Trigonal ZrTa2Ir2Ga2 from first principles

The starting structure is a calculated one from the Alexandria database (agm004551749).

The geometry is from r2SCAN (our DFT code, 500 eV cutoff) under symmetry constraints. Single-point runs followed with the hybrid HSE06 (our DFT code). Values from PBEsol (our DFT code) and the machine-learned potential PET-OMat-S follow a separate relaxation.

Computing times, on virtual CPUs of a shared Intel Xeon server
Method | k-points | One run
r2SCAN (our DFT code) | 10×10×10 | 2.1 min on 1 CPU
r2SCAN (VASP) | 10×10×10 | not given
PBEsol (our DFT code) | 10×10×10 | 92 s on 1 CPU
r2SCAN+SOC (our DFT code) | 10×10×10 | 3.7 min on 2 CPUs
OFR2 (VASP) | 10×10×10 | not given
HSE06 (our DFT code) | 10×10×10 | 63 s on 16 CPUs
PET-OMat-S | n/a | under 1 s on 1 CPU
One run is the wall time to compute the 7-atom cell from scratch, at fixed geometry with those k-points, plus any analysis of its bands, orbitals and charges, which differs between methods.

HSE06 tends to make a metal's bands too wide and its moments too large, so a GGA is often nearer to measurement. The density of states is a broadened average over interpolated bands, and can be 20% or more from the value at the Fermi level itself.

{"space_group": "R-3m (No. 166, hexagonal axes)", "abc_angstrom": [4.322, 4.322, 23.59], "angles": [90, 90, 120], "sites": [["Ga", "6c", 0, 0, 0.3961], ["Zr", "3a", 0, 0, 0], ["Ta", "6c", 0, 0, 0.1268], ["Ir", "6c", 0, 0, 0.2373]]}

At 0 K, PBEsol finds no imaginary vibration at the zone centre.

Property | r2SCAN | HSE06 | PBEsol | PET-OMat-S
Formation energy (eV/atom) | −0.633 | n/a | −0.531 | −0.513
Volume per atom (Å³) | 18.17 | n/a | 17.83 | 18.50
Bulk modulus (GPa) | n/a | n/a | 166 | 140
Density of states at E_F (states/eV per atom) | 0.26 | 0.16 | 0.33 | n/a
Shear modulus (GPa) | n/a | n/a | 77 | 63
Debye temperature from elasticity (K) | n/a | n/a | 309 | 282
Highest phonon at Γ (cm⁻¹) | n/a | n/a | 229 | 211

It has no band gap in r2SCAN. It has none in HSE06 either.